Monoclinic Au5PS4Cl2 from first principles

Au5PS4Cl2 was built from Ag5PS4Cl2 (Amm2) by replacing Ag by Au.

We optimised the atoms and lattice with plane-wave PBEsol in VASP, keeping the symmetry. We then ran the hybrid HSE06 (VASP) on the result. For comparison we relaxed it with the machine-learned potential MACE-MPA-0.

Computing times, on virtual CPUs of a shared Intel Xeon server
Method | k-points | One run
PBEsol (VASP) | 3×5×5 | 5 min on 1 CPU
r2SCAN+D4 (VASP) | 3×5×5 | 5.1 min on 2 CPUs
HSE06 (VASP) | 2×3×3 | 5.2 min on 12 CPUs
MACE-MPA-0 | n/a | under 1 s on 1 CPU
One run is the wall time to compute the 12-atom cell from scratch, at fixed geometry with those k-points, plus any analysis of its bands, orbitals and charges, which differs between methods.

An atom moved by 1.1 Å as the cell relaxed, so its bonds may not be those that it was built with. Relaxed with PBEsol (GPAW) in place of PBEsol (VASP), this cell has proportions that differ by 2%, so its geometry is uncertain. The formation energy's elemental references include orthorhombic P and the S8 molecule.

{"space_group": "Cm (No. 8)", "abc_angstrom": [6.463, 11.025, 7.465], "angles": [90, 94.8, 90], "sites": [["P", "2a", 0.5133, 0, 0.0216], ["S", "2a", 0.3501, 0, 0.2598], ["S", "2a", 0.2743, 0, 0.8298], ["S", "4b", 0.2287, 0.3542, 0.0008], ["Cl", "4b", 0.4795, 0.3351, 0.4782], ["Au", "4b", 0.1929, 0.1976, 0.1987], ["Au", "2a", 0.4439, 0, 0.5662], ["Au", "4b", 0.105, 0.2693, 0.7336]]}

At 0 K, MACE-MPA-0 finds it unstable, with imaginary vibration at the zone centre (down to 29i cm⁻¹).

Property | PBEsol | HSE06 | MACE-MPA-0
Band gap (eV) | 1.26 | 2.34 | n/a
Formation energy (eV/atom) | −0.059 | n/a | −0.099
Volume per atom (Å³) | 22.09 | n/a | 24.41
Harmonic-mean electron mass (m_e) | 0.442 | n/a | n/a

In PBEsol the gap is indirect; the valence edge is mainly Au d and S p. In GPAW, PBEsol gives a band gap of 1.13 eV and a harmonic-mean electron mass of 0.404 m_e.